Relaxed structures: BaTiO3

In BaTiO3, one Ba atom in 8 was replaced by Ca, Rb or Cs. All runs used one cell of 40 atoms, in which the atoms and the lattice relaxed.

Ca substituting for Ba in BaTiO3 (Amm2), 1 in 8, relaxed in r2SCAN:
{"group": "Fmm2", "cell": {"a": 11.362, "b": 15.796, "c": 11.446}, "sites": [["Ba", "4a", 0, 0, 0.996], ["Ba", "8b", 0.25, 0.25, 0.2463], ["Ba", "8c", 0, 0.249, 0.9953], ["Ba", "8d", 0.2494, 0, 0.7454], ["Ca", "4a", 0, 0, 0.4711], ["O", "4a", 0, 0, 0.2605], ["O", "4a", 0, 0, 0.7545], ["O", "8b", 0.25, 0.25, 0.0032], ["O", "8c", 0, 0.2498, 0.2547], ["O", "8d", 0.2457, 0, 0.5052], ["O", "16e", 0.1214, 0.1246, 0.6291], ["O", "16e", 0.1225, 0.1241, 0.1319], ["O", "16e", 0.1233, 0.1215, 0.3836], ["O", "16e", 0.1305, 0.1239, 0.8805], ["Ti", "8c", 0, 0.123, 0.7351], ["Ti", "8c", 0, 0.1255, 0.2397], ["Ti", "16e", 0.2474, 0.1239, 0.4891]]}

Ca substituting for Ba in BaTiO3 (Amm2), 1 in 8, relaxed in PBEsol:
{"group": "Fmm2", "cell": {"a": 11.255, "b": 15.745, "c": 11.317}, "sites": [["Ba", "4a", 0, 0, 0.9966], ["Ba", "8b", 0.25, 0.25, 0.2468], ["Ba", "8c", 0, 0.2493, 0.9959], ["Ba", "8d", 0.2493, 0, 0.7458], ["Ca", "4a", 0, 0, 0.4715], ["O", "4a", 0, 0, 0.2597], ["O", "4a", 0, 0, 0.7541], ["O", "8b", 0.25, 0.25, 0.0027], ["O", "8c", 0, 0.2496, 0.2544], ["O", "8d", 0.2458, 0, 0.5047], ["O", "16e", 0.1225, 0.1249, 0.6287], ["O", "16e", 0.1227, 0.1216, 0.3826], ["O", "16e", 0.1237, 0.1241, 0.1307], ["O", "16e", 0.129, 0.1241, 0.8796], ["Ti", "8c", 0, 0.1231, 0.7372], ["Ti", "8c", 0, 0.1256, 0.2412], ["Ti", "16e", 0.2479, 0.124, 0.4907]]}

Rb substituting for Ba in BaTiO3 (Amm2), 1 in 8, spin-polarized, relaxed in r2SCAN:
{"group": "Fmm2", "cell": {"a": 11.454, "b": 15.824, "c": 11.521}, "sites": [["Ba", "4a", 0, 0, 0.9955], ["Ba", "8b", 0.25, 0.25, 0.2456], ["Ba", "8c", 0, 0.2495, 0.4953], ["Ba", "8d", 0.2499, 0, 0.745], ["O", "4a", 0, 0, 0.2503], ["O", "4a", 0, 0, 0.7566], ["O", "8b", 0.25, 0.25, 0.0045], ["O", "8c", 0, 0.2496, 0.7547], ["O", "8d", 0.2467, 0, 0.0041], ["O", "16e", 0.1209, 0.1254, 0.1314], ["O", "16e", 0.1229, 0.1265, 0.6322], ["O", "16e", 0.1286, 0.1251, 0.8817], ["O", "16e", 0.1305, 0.1267, 0.3788], ["Rb", "4a", 0, 0, 0.4961], ["Ti", "8c", 0, 0.1243, 0.7357], ["Ti", "8c", 0, 0.1244, 0.2382], ["Ti", "16e", 0.2483, 0.1244, 0.4868]]}

Rb substituting for Ba in BaTiO3 (Amm2), 1 in 8, spin-polarized, relaxed in PBEsol:
{"group": "Fmm2", "cell": {"a": 11.33, "b": 15.785, "c": 11.372}, "sites": [["Ba", "4a", 0, 0, 0.9963], ["Ba", "8b", 0.25, 0.25, 0.2463], ["Ba", "8c", 0, 0.2494, 0.4961], ["Ba", "8d", 0.2499, 0, 0.7458], ["O", "4a", 0, 0, 0.2495], ["O", "4a", 0, 0, 0.7565], ["O", "8b", 0.25, 0.25, 0.0039], ["O", "8c", 0, 0.2498, 0.754], ["O", "8d", 0.2464, 0, 0.0035], ["O", "16e", 0.1222, 0.1255, 0.1301], ["O", "16e", 0.1242, 0.1265, 0.6315], ["O", "16e", 0.1271, 0.1253, 0.8806], ["O", "16e", 0.1294, 0.1267, 0.3779], ["Rb", "4a", 0, 0, 0.4969], ["Ti", "8c", 0, 0.1244, 0.738], ["Ti", "8c", 0, 0.1244, 0.2399], ["Ti", "16e", 0.2486, 0.1244, 0.4888]]}

Cs substituting for Ba in BaTiO3 (Amm2), 1 in 8, spin-polarized, relaxed in r2SCAN:
{"group": "Fmm2", "cell": {"a": 11.532, "b": 15.827, "c": 11.616}, "sites": [["Ba", "4a", 0, 0, 0.9951], ["Ba", "8b", 0.25, 0.25, 0.2449], ["Ba", "8c", 0, 0.2474, 0.4949], ["Ba", "8d", 0.2496, 0, 0.7438], ["Cs", "4a", 0, 0, 0.4963], ["O", "4a", 0, 0, 0.2464], ["O", "4a", 0, 0, 0.7596], ["O", "8b", 0.25, 0.25, 0.0054], ["O", "8c", 0, 0.2492, 0.256], ["O", "8d", 0.243, 0, 0.0042], ["O", "16e", 0.1202, 0.1262, 0.1306], ["O", "16e", 0.1229, 0.1279, 0.6359], ["O", "16e", 0.1269, 0.1263, 0.8829], ["O", "16e", 0.1348, 0.1277, 0.3777], ["Ti", "8c", 0, 0.125, 0.2349], ["Ti", "8c", 0, 0.1251, 0.7372], ["Ti", "16e", 0.2487, 0.125, 0.9852]]}

Cs substituting for Ba in BaTiO3 (Amm2), 1 in 8, spin-polarized, relaxed in PBEsol:
{"group": "Fmm2", "cell": {"a": 11.404, "b": 15.785, "c": 11.465}, "sites": [["Ba", "4a", 0, 0, 0.9957], ["Ba", "8b", 0.25, 0.25, 0.2456], ["Ba", "8c", 0, 0.2479, 0.4955], ["Ba", "8d", 0.2497, 0, 0.7445], ["Cs", "4a", 0, 0, 0.4967], ["O", "4a", 0, 0, 0.2461], ["O", "4a", 0, 0, 0.7593], ["O", "8b", 0.25, 0.25, 0.0048], ["O", "8c", 0, 0.2496, 0.2552], ["O", "8d", 0.2431, 0, 0.0038], ["O", "16e", 0.1214, 0.1263, 0.1297], ["O", "16e", 0.1243, 0.1278, 0.6346], ["O", "16e", 0.1261, 0.1262, 0.8819], ["O", "16e", 0.1329, 0.1278, 0.3769], ["Ti", "8c", 0, 0.1249, 0.2369], ["Ti", "8c", 0, 0.1251, 0.7386], ["Ti", "16e", 0.2492, 0.125, 0.9871]]}
